Relaxed structures: Cd4Zn2Se5Te

One point defect at a time was put into Cd4Zn2Se5Te: Zn vacancy (next to 2 Se and 2 Te); Zn vacancy (next to 3 Se and 1 Te). The perfect cell has 36 atoms. Its lattice was held, and the atoms relaxed.

A neutral Zn vacancy (next to 2 Se and 2 Te) in Cd4Zn2Se5Te (Cm), 36-atom cell, spin-polarized, relaxed in r2SCAN:
35
Lattice="-7.9217 6.3988 0.0112 7.9217 6.3988 -0.0112 2.7105 0 -9.8459" pbc="T T T"
Cd 6.93 4.37 -9.371
Cd 6.93 8.427 -9.371
Cd -1.028 6.399 -9.297
Cd 3.28 6.399 -8.865
Cd 3.357 2.169 -8.745
Cd 3.357 10.629 -8.745
Se 4.681 4.309 -7.927
Se -3.276 6.399 -7.896
Se 4.681 8.488 -7.927
Se 0.97 2.152 -7.571
Se 0.953 6.399 -7.563
Se 0.97 10.646 -7.571
Cd 8.648 6.399 -6.072
Cd 0.717 4.277 -5.998
Cd 0.717 8.521 -5.998
Zn 5.061 4.293 -5.484
Zn -2.832 6.399 -5.468
Zn 5.061 8.505 -5.484
Se -1.691 4.254 -4.859
Se 6.285 6.399 -4.874
Se -1.691 8.543 -4.859
Te 2.797 4.381 -4.094
Te -5.141 6.399 -4.113
Te 2.797 8.417 -4.094
Zn 2.505 2.202 -2.596
Zn 2.505 10.596 -2.596
Cd -1.166 4.363 -2.212
Cd 6.747 6.399 -2.209
Cd -1.166 8.435 -2.212
Se 0.368 6.399 -1.63
Se 0.281 2.162 -1.543
Se 0.281 10.636 -1.543
Se 4.328 6.399 -1.18
Se -3.56 4.248 -0.991
Se -3.56 8.55 -0.991

A neutral Zn vacancy (next to 2 Se and 2 Te) in Cd4Zn2Se5Te (Cm), 36-atom cell, spin-polarized, relaxed in PBEsol:
35
Lattice="-7.856 6.3514 0.0111 7.856 6.3514 -0.0111 2.688 0 -9.7645" pbc="T T T"
Cd 6.872 4.342 -9.296
Cd 6.872 8.361 -9.296
Cd -1.023 6.351 -9.222
Cd 3.24 6.351 -8.796
Cd 3.328 2.158 -8.681
Cd 3.328 10.545 -8.681
Se 4.638 4.282 -7.864
Se 4.638 8.421 -7.864
Se -3.255 6.351 -7.84
Se 0.962 2.138 -7.509
Se 0.94 6.351 -7.491
Se 0.962 10.565 -7.509
Cd 8.589 6.351 -6.024
Cd 0.74 4.241 -5.926
Cd 0.74 8.462 -5.926
Zn 4.996 4.265 -5.422
Zn -2.804 6.351 -5.422
Zn 4.996 8.438 -5.422
Se -1.672 4.217 -4.823
Se 6.241 6.351 -4.841
Se -1.672 8.485 -4.823
Te -5.096 6.351 -4.076
Te 2.772 4.442 -4.005
Te 2.772 8.261 -4.005
Zn 2.484 2.205 -2.598
Zn 2.484 10.498 -2.598
Cd -1.151 4.338 -2.199
Cd 6.678 6.351 -2.197
Cd -1.151 8.365 -2.199
Se 0.401 6.351 -1.635
Se 0.272 2.147 -1.538
Se 0.272 10.556 -1.538
Se 4.258 6.351 -1.197
Se -3.526 4.213 -0.988
Se -3.526 8.49 -0.988

A neutral Zn vacancy (next to 3 Se and 1 Te) in Cd4Zn2Se5Te (Cm), 36-atom cell, spin-polarized, relaxed in r2SCAN:
35
Lattice="-7.9217 6.3988 0.0112 7.9217 6.3988 -0.0112 2.7105 0 -9.8459" pbc="T T T"
Cd 6.801 4.266 -9.293
Cd -1.018 6.384 -9.302
Cd 6.904 8.547 -9.313
Cd 3.407 2.205 -8.723
Cd 3.407 6.327 -8.723
Cd 3.278 10.665 -8.725
Se -3.262 6.383 -7.907
Se 4.66 8.548 -7.918
Se 4.679 4.266 -7.782
Se 0.987 2.106 -7.593
Se 0.987 6.426 -7.593
Se 0.911 10.665 -7.559
Cd 0.76 4.266 -6.1
Cd 8.492 6.401 -6.023
Cd 0.57 8.53 -6.012
Zn -2.793 6.39 -5.461
Zn 5.128 8.54 -5.472
Se -1.621 4.266 -4.883
Se 6.139 6.421 -4.877
Se -1.783 8.509 -4.866
Te 2.834 4.266 -4.152
Te -5.164 6.374 -4.173
Te 2.757 8.557 -4.184
Zn 2.571 2.1 -2.615
Zn 2.571 6.432 -2.615
Zn 2.486 10.665 -2.603
Cd -1.122 4.266 -2.265
Cd 6.781 6.432 -2.34
Cd -1.141 8.499 -2.329
Se 0.341 2.141 -1.545
Se 0.341 6.391 -1.545
Se 0.267 10.665 -1.539
Se -3.522 4.266 -1.046
Se 4.416 6.403 -1.017
Se -3.505 8.527 -1.006

A neutral Zn vacancy (next to 3 Se and 1 Te) in Cd4Zn2Se5Te (Cm), 36-atom cell, spin-polarized, relaxed in PBEsol:
35
Lattice="-7.856 6.3514 0.0111 7.856 6.3514 -0.0111 2.688 0 -9.7645" pbc="T T T"
Cd 6.744 4.234 -9.229
Cd -1.012 6.34 -9.22
Cd 6.844 8.48 -9.231
Cd 3.249 10.586 -8.663
Cd 3.375 2.207 -8.647
Cd 3.375 6.261 -8.647
Se 4.608 8.479 -7.855
Se -3.248 6.341 -7.844
Se 4.663 4.234 -7.683
Se 0.974 2.114 -7.514
Se 0.974 6.355 -7.514
Se 0.9 10.586 -7.494
Cd 0.798 4.234 -5.961
Cd 8.441 6.364 -5.979
Cd 0.585 8.456 -5.968
Zn -2.769 6.347 -5.414
Zn 5.087 8.473 -5.425
Se 6.087 6.352 -4.854
Se -1.611 4.234 -4.835
Se -1.769 8.468 -4.843
Te 2.961 4.234 -4.191
Te -5.124 6.344 -4.129
Te 2.732 8.476 -4.14
Zn 2.52 2.165 -2.626
Zn 2.52 6.303 -2.626
Zn 2.457 10.586 -2.581
Cd 6.709 6.39 -2.325
Cd -1.147 8.43 -2.314
Cd -1.118 4.234 -2.237
Se 0.321 2.124 -1.523
Se 0.321 6.344 -1.523
Se 0.245 10.586 -1.533
Se -3.501 4.234 -1.03
Se 4.364 6.357 -1.017
Se -3.492 8.463 -1.006
